Relaxed structures: TaNbO5

In TaNbO5, every O atom was replaced by S or Se. Each began in the structure of TaNbO5, and the atoms and the lattice relaxed within its symmetry.

TaNbO5 (P21/m), relaxed in PBE (CP2K):
{"group": "P2_1/m", "cell": {"a": 3.951, "b": 3.842, "c": 13.019, "beta": 90.08}, "sites": [["Nb", "2e", 0.0623, 0.75, 0.8951], ["O", "2e", 0.0025, 0.25, 0.9344], ["O", "2e", 0.0048, 0.25, 0.5647], ["O", "2e", 0.0112, 0.75, 0.7487], ["O", "2e", 0.4851, 0.25, 0.1017], ["O", "2e", 0.487, 0.25, 0.3986], ["Ta", "2e", 0.0528, 0.75, 0.6033]]}

TaNbS5 (P21/m), relaxed in PBEsol (VASP) (doubtful: it relaxed to a cell whose proportions differ from the given one's by over 8%):
{"group": "P2_1/m", "cell": {"a": 5.642, "b": 4.569, "c": 14.529, "beta": 90.14}, "sites": [["Nb", "2e", 0.1143, 0.25, 0.0979], ["S", "2e", 0.0233, 0.25, 0.5713], ["S", "2e", 0.0269, 0.25, 0.9276], ["S", "2e", 0.0288, 0.75, 0.7501], ["S", "2e", 0.4918, 0.25, 0.1026], ["S", "2e", 0.4922, 0.25, 0.397], ["Ta", "2e", 0.1129, 0.25, 0.4016]]}

TaNbS5 (P21/m), relaxed in PBE (CP2K):
{"group": "P2_1/m", "cell": {"a": 6.399, "b": 4.554, "c": 14.54, "beta": 90.16}, "sites": [["Nb", "2e", 0.0962, 0.25, 0.1018], ["S", "2e", 0.0349, 0.25, 0.572], ["S", "2e", 0.0404, 0.25, 0.9277], ["S", "2e", 0.0542, 0.75, 0.7487], ["S", "2e", 0.4288, 0.25, 0.1157], ["S", "2e", 0.4298, 0.25, 0.3868], ["Ta", "2e", 0.0967, 0.25, 0.3996]]}
